Relaxed structures: Al3B5N5P3

In Al3B5N5P3, every Al atom was replaced by Ga or In. Each began in the structure of Al3B5N5P3, and the atoms and the lattice relaxed within its symmetry.

Al3B5N5P3 (P3m1), unstable to distortion according to a learned potential, relaxed in r2SCAN+D3(BJ) (VASP):
{"group": "P3m1", "cell": {"a": 2.738, "c": 25.794}, "sites": [["Al", "1a", 0, 0, 0.531], ["Al", "1b", "1/3", "2/3", 0.1028], ["Al", "1b", "1/3", "2/3", 0.6231], ["B", "1a", 0, 0, 0.3152], ["B", "1a", 0, 0, 0.6902], ["B", "1a", 0, 0, 0.9708], ["B", "1b", "1/3", "2/3", 0.4344], ["B", "1b", "1/3", "2/3", 0.7988], ["N", "1b", "1/3", "2/3", 0.3144], ["N", "1b", "1/3", "2/3", 0.4942], ["N", "1b", "1/3", "2/3", 0.9713], ["N", "1c", "2/3", "1/3", 0.4205], ["N", "1c", "2/3", "1/3", 0.5835], ["P", "1b", "1/3", "2/3", 0.7253], ["P", "1c", "2/3", "1/3", 0.1854], ["P", "1c", "2/3", "1/3", 0.8392]]}

Al3B5N5P3 (P3m1), unstable to distortion according to a learned potential, relaxed in rev-vdW-DF2 (VASP):
{"group": "P3m1", "cell": {"a": 2.753, "c": 25.773}, "sites": [["Al", "1a", 0, 0, 0.5299], ["Al", "1b", "1/3", "2/3", 0.1023], ["Al", "1b", "1/3", "2/3", 0.6231], ["B", "1a", 0, 0, 0.314], ["B", "1a", 0, 0, 0.691], ["B", "1a", 0, 0, 0.9718], ["B", "1b", "1/3", "2/3", 0.4324], ["B", "1b", "1/3", "2/3", 0.8008], ["N", "1b", "1/3", "2/3", 0.3132], ["N", "1b", "1/3", "2/3", 0.4926], ["N", "1b", "1/3", "2/3", 0.9723], ["N", "1c", "2/3", "1/3", 0.4185], ["N", "1c", "2/3", "1/3", 0.5828], ["P", "1b", "1/3", "2/3", 0.7269], ["P", "1c", "2/3", "1/3", 0.1866], ["P", "1c", "2/3", "1/3", 0.8417]]}

Ga3B5N5P3 (P3m1), unstable to distortion according to a learned potential, relaxed in rev-vdW-DF2 (VASP):
{"group": "P3m1", "cell": {"a": 2.782, "c": 26.389}, "sites": [["B", "1a", 0, 0, 0.3129], ["B", "1a", 0, 0, 0.6965], ["B", "1a", 0, 0, 0.9699], ["B", "1b", "1/3", "2/3", 0.4296], ["B", "1b", "1/3", "2/3", 0.8036], ["Ga", "1a", 0, 0, 0.5273], ["Ga", "1b", "1/3", "2/3", 0.1017], ["Ga", "1b", "1/3", "2/3", 0.6254], ["N", "1b", "1/3", "2/3", 0.3122], ["N", "1b", "1/3", "2/3", 0.4885], ["N", "1b", "1/3", "2/3", 0.9705], ["N", "1c", "2/3", "1/3", 0.4167], ["N", "1c", "2/3", "1/3", 0.5821], ["P", "1b", "1/3", "2/3", 0.7314], ["P", "1c", "2/3", "1/3", 0.1885], ["P", "1c", "2/3", "1/3", 0.8432]]}

In3B5N5P3 (P3m1), unstable to distortion according to a learned potential, relaxed in rev-vdW-DF2 (VASP):
{"group": "P3m1", "cell": {"a": 2.885, "c": 27.199}, "sites": [["B", "1a", 0, 0, 0.3081], ["B", "1a", 0, 0, 0.7133], ["B", "1a", 0, 0, 0.968], ["B", "1b", "1/3", "2/3", 0.4209], ["B", "1b", "1/3", "2/3", 0.8133], ["In", "1a", 0, 0, 0.5252], ["In", "1b", "1/3", "2/3", 0.0951], ["In", "1b", "1/3", "2/3", 0.6348], ["N", "1b", "1/3", "2/3", 0.3074], ["N", "1b", "1/3", "2/3", 0.4766], ["N", "1b", "1/3", "2/3", 0.9692], ["N", "1c", "2/3", "1/3", 0.408], ["N", "1c", "2/3", "1/3", 0.5807], ["P", "1b", "1/3", "2/3", 0.7428], ["P", "1c", "2/3", "1/3", 0.1877], ["P", "1c", "2/3", "1/3", 0.8489]]}

Ga3B5N5P3 (P3m1), held on the lattice of Al3B5N5P3, relaxed in r2SCAN+D3(BJ) (VASP):
{"group": "P3m1", "cell": {"a": 2.738, "c": 25.799}, "sites": [["B", "1a", 0, 0, 0.3105], ["B", "1a", 0, 0, 0.6977], ["B", "1a", 0, 0, 0.9716], ["B", "1b", "1/3", "2/3", 0.4275], ["B", "1b", "1/3", "2/3", 0.8063], ["Ga", "1a", 0, 0, 0.5275], ["Ga", "1b", "1/3", "2/3", 0.0997], ["Ga", "1b", "1/3", "2/3", 0.6269], ["N", "1b", "1/3", "2/3", 0.3096], ["N", "1b", "1/3", "2/3", 0.4875], ["N", "1b", "1/3", "2/3", 0.9723], ["N", "1c", "2/3", "1/3", 0.4142], ["N", "1c", "2/3", "1/3", 0.5828], ["P", "1b", "1/3", "2/3", 0.7331], ["P", "1c", "2/3", "1/3", 0.1863], ["P", "1c", "2/3", "1/3", 0.8465]]}

Ga3B5N5P3 (P3m1), held on the lattice of Al3B5N5P3, relaxed in rev-vdW-DF2 (VASP):
{"group": "P3m1", "cell": {"a": 2.753, "c": 25.771}, "sites": [["B", "1a", 0, 0, 0.3096], ["B", "1a", 0, 0, 0.6985], ["B", "1a", 0, 0, 0.9723], ["B", "1b", "1/3", "2/3", 0.4254], ["B", "1b", "1/3", "2/3", 0.8085], ["Ga", "1a", 0, 0, 0.526], ["Ga", "1b", "1/3", "2/3", 0.0999], ["Ga", "1b", "1/3", "2/3", 0.6264], ["N", "1b", "1/3", "2/3", 0.3087], ["N", "1b", "1/3", "2/3", 0.4856], ["N", "1b", "1/3", "2/3", 0.973], ["N", "1c", "2/3", "1/3", 0.4121], ["N", "1c", "2/3", "1/3", 0.5817], ["P", "1b", "1/3", "2/3", 0.7347], ["P", "1c", "2/3", "1/3", 0.1883], ["P", "1c", "2/3", "1/3", 0.8492]]}
